Crystal record: Na2PbCl6 (P-3m1)

This crystal was derived from Cs2PbCl6 (P-3m1) by replacing Cs by Na.

We optimised the atoms and lattice with plane-wave HSE06 in our DFT code, keeping the symmetry. For comparison we relaxed it with r2SCAN (our DFT code) and the hybrid HISS+SOC (our DFT code).

Computing times, on virtual CPUs of a shared AMD EPYC server
Method | k-points | One run
HSE06 (our DFT code) | 5×5×5 | 77 s on 4 CPUs
r2SCAN (our DFT code) | 5×5×5 | 41 s on 1 CPU
HISS+SOC (our DFT code) | 3×3×3 | 1.8 min on 4 CPUs
One run is the wall time to compute the 9-atom cell from scratch, at fixed geometry with those k-points, plus any analysis of its bands, orbitals and charges, which differs between methods. Semilocal runs correct the energies, forces and stresses of HISS+SOC (our DFT code) for a coarse k-mesh, and a single run's time leaves them out.

An atom moved by 1.2 Å as the cell relaxed, so its bonds may not be those that it was built with. A machine-learned potential finds that this structure, once disturbed, distorts and gains at least 84 meV per atom. Relaxed with PBEsol (VASP) in place of PBEsol (our DFT code), this cell has proportions that differ by 6%, so its geometry is uncertain. HISS is a doubly range-separated hybrid on PBE, with exact exchange only at middle range.

Trigonal, P-3m1 (No. 164), with a = 7.277 Å, c = 6.810 Å
Cl 6i (0.3306, 0.1653, 0.210)
Na 2d (1/3, 2/3, 0.053)
Pb 1a (0, 0, 0)

At 0 K, HSE06 finds it unstable, with imaginary vibration at the zone centre (down to 64i cm⁻¹).

Band gap (eV): HSE06 gives 2.75, r2SCAN gives 1.66, HISS+SOC gives 3.49
Formation energy (eV/atom): HSE06 gives −1.183, r2SCAN gives −1.319
Volume per atom (Å³): HSE06 gives 34.70, r2SCAN gives 30.99, HISS+SOC gives 33.28
Harmonic-mean electron mass (m_e): r2SCAN gives 0.627, HISS+SOC gives 0.694
Harmonic-mean hole mass (m_e): r2SCAN gives 1.94

In HSE06 the gap is direct. In VASP, PBEsol gives a volume per atom of 30.18 Å³ (while in our DFT code it gives 32.43 Å³). OptB86b-vdW in the program VASP disagrees on the volume per atom, giving 27.92 Å³. r2SCAN+rVV10 in the program VASP has no result, as its relaxation didn't settle in 14 steps. mBEEF in the program VASP has no result, as its relaxation didn't settle in 14 steps.